Relaxed structures: GaAlN2

In GaAlN2, every N atom was replaced by P, As or Sb. Each began in the structure of GaAlN2, and the atoms and the lattice relaxed within its symmetry.

GaAlN2 (P-4m2), relaxed in PBE+D3 (Quantum ESPRESSO):
{"group": "P-4m2", "cell": {"a": 3.153, "c": 4.443}, "sites": [["Al", "1c", 0.5, 0.5, 0.5], ["Ga", "1a", 0, 0, 0], ["N", "2g", 0, 0.5, 0.2616]]}

GaAlN2 (P-4m2), relaxed in SCAN (VASP):
{"group": "P-4m2", "cell": {"a": 3.136, "c": 4.412}, "sites": [["Al", "1c", 0.5, 0.5, 0.5], ["Ga", "1a", 0, 0, 0], ["N", "2g", 0, 0.5, 0.2618]]}

GaAlP2 (P-4m2), relaxed in SCAN (VASP):
{"group": "P-4m2", "cell": {"a": 3.863, "c": 5.453}, "sites": [["Al", "1c", 0.5, 0.5, 0.5], ["Ga", "1a", 0, 0, 0], ["P", "2g", 0, 0.5, 0.2507]]}

GaAlP2 (P-4m2), relaxed in PBE (CP2K):
{"group": "P-4m2", "cell": {"a": 3.902, "c": 5.511}, "sites": [["Al", "1c", 0.5, 0.5, 0.5], ["Ga", "1a", 0, 0, 0], ["P", "2g", 0, 0.5, 0.2518]]}

GaAlAs2 (P-4m2), relaxed in SCAN (VASP):
{"group": "P-4m2", "cell": {"a": 4.009, "c": 5.665}, "sites": [["Al", "1c", 0.5, 0.5, 0.5], ["As", "2g", 0, 0.5, 0.251], ["Ga", "1a", 0, 0, 0]]}

GaAlSb2 (P-4m2), relaxed in PBE+D3 (Quantum ESPRESSO):
{"group": "P-4m2", "cell": {"a": 4.372, "c": 6.168}, "sites": [["Al", "1c", 0.5, 0.5, 0.5], ["Ga", "1a", 0, 0, 0], ["Sb", "2g", 0, 0.5, 0.2501]]}

GaAlSb2 (P-4m2), relaxed in SCAN (VASP):
{"group": "P-4m2", "cell": {"a": 4.351, "c": 6.136}, "sites": [["Al", "1c", 0.5, 0.5, 0.5], ["Ga", "1a", 0, 0, 0], ["Sb", "2g", 0, 0.5, 0.2487]]}
